Relaxed structures: HfMoP2

A uniaxial stress strained HfMoP2 along [001]. Positive strain is tensile. Indices refer to the conventional cell of the ordered crystal (Imm2). On the tetragonal axes of the simpler crystal in which Mo and Hf aren't told apart, [001] is of the type <001>. The atoms and the rest of the lattice relaxed, so that the only stress is the imposed one.

HfMoP2 (Imm2), -0.8% uniaxial strain along [001], relaxed in PBE (VASP):
{"group": "Imm2", "cell": {"a": 3.267, "b": 3.431, "c": 11.484}, "sites": [["Hf", "2b", 0, 0.5, 0.9999], ["Mo", "2a", 0, 0, 0.7512], ["P", "2a", 0, 0, 0.171], ["P", "2b", 0, 0.5, 0.4099]]}

HfMoP2 (Imm2), -1.6% uniaxial strain along [001], relaxed in PBE (VASP):
{"group": "Imm2", "cell": {"a": 3.274, "b": 3.44, "c": 11.391}, "sites": [["Hf", "2b", 0, 0.5, 0.9996], ["Mo", "2a", 0, 0, 0.751], ["P", "2a", 0, 0, 0.1711], ["P", "2b", 0, 0.5, 0.4104]]}

HfMoP2 (Imm2), -2.4% uniaxial strain along [001], relaxed in PBE (VASP):
{"group": "Imm2", "cell": {"a": 3.28, "b": 3.448, "c": 11.299}, "sites": [["Hf", "2b", 0, 0.5, 0.9992], ["Mo", "2a", 0, 0, 0.7508], ["P", "2a", 0, 0, 0.1711], ["P", "2b", 0, 0.5, 0.4109]]}

HfMoP2 (Imm2), -2.4% uniaxial strain along [001], other dimensions held, relaxed in PBE (VASP):
{"group": "Imm2", "cell": {"a": 3.261, "b": 3.423, "c": 11.299}, "sites": [["Hf", "2b", 0, 0.5, 0.9994], ["Mo", "2a", 0, 0, 0.7508], ["P", "2a", 0, 0, 0.1711], ["P", "2b", 0, 0.5, 0.4107]]}
